Relaxed structures: Y2TeS

Films of Y2TeS with (11-20) faces were cut to different thicknesses. Each has the bulk's composition, and bare surfaces. Indices refer to the conventional cell of the ordered crystal (R3m). The in-plane lattice was held at the bulk's, and all atoms relaxed.

Y2TeS (R3m), relaxed in r2SCAN+rVV10:
{"group": "R3m", "cell": {"a": 4.012, "c": 21.286}, "sites": [["S", "3a", 0, 0, 0.3998], ["Te", "3a", 0, 0, 0.5701], ["Y", "3a", 0, 0, 0.0001], ["Y", "3a", 0, 0, 0.8053]]}

The (11-20) surface of Y2TeS (R3m), 4.0 Å film, relaxed in r2SCAN:
8
Lattice="7.4836 -0.016 0 -2.1554 6.6381 0 0 0 14.9814" pbc="T T F"
Te 5.251 0.667 5.883
S -0.549 5.973 6.666
Y 6.028 3.474 6.843
Y 2.85 1.633 7.471
Y 1.772 4.952 7.51
Y 7.106 0.155 8.138
S 0.528 2.654 8.315
Te 4.173 3.986 9.098

The (11-20) surface of Y2TeS (R3m), 4.0 Å film, relaxed in PBEsol:
8
Lattice="7.4104 0.0011 0 -2.1194 6.527 0 0 0 14.9814" pbc="T T F"
Te 5.19 0.665 5.85
S -0.52 5.886 6.706
Y 5.946 3.443 6.864
Y 2.857 1.597 7.508
Y 1.797 4.86 7.473
Y 7.006 0.179 8.117
S 0.54 2.623 8.275
Te 4.131 3.928 9.131

The (11-20) surface of Y2TeS (R3m), 4.0 Å film, relaxed in r2SCAN+rVV10:
8
Lattice="7.463 -0.0123 0 -2.1463 6.6098 0 0 0 14.9814" pbc="T T F"
Te 5.244 0.654 5.892
S -0.55 5.956 6.656
Y 6.016 3.461 6.826
Y 2.839 1.634 7.462
Y 1.765 4.939 7.519
Y 7.089 0.156 8.156
S 0.523 2.651 8.325
Te 4.17 3.959 9.089

The (11-20) surface of Y2TeS (R3m), 5.9 Å film, relaxed in r2SCAN:
12
Lattice="7.4836 -0.016 0 -2.1554 6.6381 0 0 0 16.9628" pbc="T T F"
Te 5.264 0.551 6.139
S -0.528 5.915 6.515
Y 6.39 3.322 6.625
Y 2.512 1.758 6.776
Y 7.331 0.081 8.481
S 0.661 2.718 8.481
Te 4.097 3.832 8.481
Y 1.372 5.518 8.481
Y 2.512 1.758 10.186
Y 6.39 3.322 10.338
S -0.528 5.915 10.448
Te 5.264 0.551 10.824

The (11-20) surface of Y2TeS (R3m), 5.9 Å film, relaxed in PBEsol:
12
Lattice="7.4104 0.0011 0 -2.1194 6.527 0 0 0 16.9628" pbc="T T F"
Te 5.201 0.526 6.195
S -0.493 5.827 6.518
Y 6.323 3.283 6.664
Y 2.488 1.755 6.78
Y 7.273 0.103 8.481
S 0.677 2.694 8.481
Te 4.056 3.775 8.481
Y 1.373 5.416 8.481
Y 2.488 1.755 10.183
Y 6.323 3.283 10.299
S -0.493 5.827 10.445
Te 5.201 0.526 10.768

The (11-20) surface of Y2TeS (R3m), 5.9 Å film, relaxed in r2SCAN+rVV10:
12
Lattice="7.463 -0.0123 0 -2.1463 6.6098 0 0 0 16.9628" pbc="T T F"
Te 5.247 0.538 6.151
S -0.523 5.896 6.516
Y 6.374 3.31 6.616
Y 2.504 1.764 6.772
Y 7.313 0.085 8.481
S 0.657 2.713 8.481
Te 4.094 3.815 8.481
Y 1.375 5.491 8.481
Y 2.504 1.764 10.191
Y 6.374 3.31 10.347
S -0.523 5.896 10.447
Te 5.247 0.538 10.812

The (11-20) surface of Y2TeS (R3m), 7.9 Å film, relaxed in r2SCAN:
16
Lattice="7.4836 -0.016 0 -2.1554 6.6381 0 0 0 18.9442" pbc="T T F"
Te 5.264 0.569 6.158
S -0.52 5.923 6.458
Y -1.06 3.336 6.618
Y 2.505 1.773 6.766
Te 4.073 3.824 8.436
Y 1.366 5.399 8.428
Y 7.42 0.023 8.458
S 0.627 2.665 8.513
S -0.45 5.984 10.432
Te 5.15 0.504 10.508
Y 2.443 2.08 10.517
Y 6.342 3.342 10.486
Y 1.427 5.092 12.178
Y 0.018 0.017 12.326
S 0.558 2.604 12.486
Te 4.186 3.888 12.786

The (11-20) surface of Y2TeS (R3m), 7.9 Å film, relaxed in PBEsol:
16
Lattice="7.4104 0.0011 0 -2.1194 6.527 0 0 0 18.9442" pbc="T T F"
Te 5.195 0.536 6.237
S -0.478 5.825 6.48
Y 6.33 3.275 6.716
Y 2.489 1.766 6.797
Y 1.373 5.317 8.437
Y 7.354 0.047 8.464
S 0.655 2.642 8.536
Te 4.03 3.772 8.487
S -0.405 5.906 10.409
Te 5.089 0.508 10.458
Y 2.432 2.054 10.507
Y 6.294 3.311 10.48
Y 1.43 5.029 12.147
Y 7.39 0.012 12.228
S 0.581 2.561 12.464
Te 4.135 3.8 12.707

The (11-20) surface of Y2TeS (R3m), 7.9 Å film, relaxed in r2SCAN+rVV10:
16
Lattice="7.463 -0.0123 0 -2.1463 6.6098 0 0 0 18.9442" pbc="T T F"
Te 5.247 0.555 6.176
S -0.517 5.902 6.46
Y -1.059 3.32 6.62
Y 2.499 1.776 6.764
Te 4.064 3.808 8.445
Y 1.367 5.378 8.427
Y 7.401 0.027 8.463
S 0.629 2.658 8.514
S -0.444 5.963 10.431
Te 5.138 0.503 10.5
Y 2.441 2.073 10.517
Y 6.328 3.332 10.482
Y 1.426 5.081 12.18
Y 0.014 0.015 12.325
S 0.556 2.598 12.484
Te 4.174 3.86 12.768

The (11-20) surface of Y2TeS (R3m), 9.9 Å film, relaxed in r2SCAN:
20
Lattice="7.4836 -0.016 0 -2.1554 6.6381 0 0 0 20.9256" pbc="T T F"
Te 5.278 0.55 6.136
S -0.511 5.914 6.468
Y -1.077 3.331 6.593
Y 2.512 1.764 6.751
Y 7.408 0.027 8.434
Te 4.089 3.806 8.424
Y 1.384 5.431 8.407
S 0.641 2.692 8.477
Te 5.144 0.479 10.463
Y 2.443 1.992 10.463
Y 6.385 3.309 10.463
S -0.488 5.957 10.463
S 0.641 2.692 12.449
Y 7.408 0.027 12.491
Te 4.089 3.806 12.502
Y 1.384 5.431 12.518
Y 2.512 1.764 14.174
Y -1.077 3.331 14.333
S -0.511 5.914 14.458
Te 5.278 0.55 14.789

The (11-20) surface of Y2TeS (R3m), 9.9 Å film, relaxed in PBEsol:
20
Lattice="7.4104 0.0011 0 -2.1194 6.527 0 0 0 20.9256" pbc="T T F"
Te 5.204 0.513 6.233
S -0.468 5.818 6.507
Y 6.314 3.273 6.698
Y 2.495 1.755 6.785
Y 1.384 5.337 8.45
Y 7.343 0.051 8.458
S 0.665 2.665 8.507
Te 4.041 3.751 8.482
Te 5.093 0.489 10.463
Y 2.424 1.979 10.463
Y 6.338 3.277 10.463
S -0.446 5.879 10.463
S 0.665 2.665 12.419
Te 4.041 3.751 12.443
Y 7.343 0.051 12.467
Y 1.384 5.337 12.476
Y 2.495 1.755 14.141
Y 6.314 3.273 14.227
S -0.468 5.818 14.419
Te 5.204 0.513 14.692

The (11-20) surface of Y2TeS (R3m), 9.9 Å film, relaxed in r2SCAN+rVV10:
20
Lattice="7.463 -0.0123 0 -2.1463 6.6098 0 0 0 20.9256" pbc="T T F"
Te 5.26 0.535 6.158
S -0.509 5.894 6.474
Y 6.386 3.303 6.596
Y 2.506 1.767 6.751
Y 7.39 0.031 8.445
Te 4.081 3.79 8.435
Y 1.385 5.407 8.413
S 0.64 2.683 8.48
Te 5.129 0.48 10.463
Y 2.439 1.992 10.463
Y 6.37 3.3 10.463
S -0.477 5.936 10.463
S 0.64 2.683 12.446
Y 7.39 0.031 12.481
Te 4.081 3.79 12.491
Y 1.385 5.407 12.513
Y 2.506 1.767 14.175
Y 6.386 3.303 14.33
S -0.509 5.894 14.452
Te 5.26 0.535 14.767
